Cubic Cr6FeNi from first principles

This crystal was derived from V6FeNi (Pm-3) by replacing V by Cr.

The geometry is from PBE (420 eV cutoff) under symmetry constraints. Single-point runs followed with r2SCAN. Values from the machine-learned potential SevenNet-l3i5 follow a separate relaxation.

Computing times, on virtual CPUs of a shared Intel Xeon (Granite Rapids) server
Method | k-points | One run
PBE | 8×8×8 | 93 s on 2 CPUs
r2SCAN | 8×8×8 | 3 min on 2 CPUs
SevenNet-l3i5 | n/a | under 1 s on 1 CPU
One run is the wall time to compute the 8-atom cell from scratch, at fixed geometry with those k-points, plus any analysis of its bands, orbitals and charges, which differs between methods.

The density of states is a broadened average over interpolated bands, and can be 20% or more from the value at the Fermi level itself. Bulk Cr6FeNi was computed with parallel spins. At its relaxed geometry under PBE, the lower of two antiparallel starts ends within 15 meV per magnetic atom, so the true order is left open.

The crystal is cubic (Pm-3). Its primitive cell in fractional coordinates:
a, b, c = 4.499, 4.499, 4.499 Å; α, β, γ = 90°, 90°, 90°
Cr 0 0.5 0.7475
Cr 0.5 0.2525 0
Cr 0.7475 0 0.5
Cr 0 0.5 0.2525
Cr 0.5 0.7475 0
Cr 0.2525 0 0.5
Fe 0.5 0.5 0.5
Ni 0 0 0

Property | PBE | SevenNet-l3i5 | r2SCAN
Formation energy (eV/atom) | 0.065 | −0.004 | n/a
Spin moment per atom (μB) | 0.26 | n/a | 0.48
Volume per atom (Å³) | 11.39 | 11.49 | n/a
Bulk modulus (GPa) | n/a | 237 | n/a
Density of states at E_F (states/eV per atom) | 1.37 | n/a | 1.06

It has no band gap in PBE, and the states at the Fermi level are mainly Cr d.

At 0 K, SevenNet-l3i5 finds no imaginary vibration in a supercell of 64 atoms. In PBE it is unstable against its elements.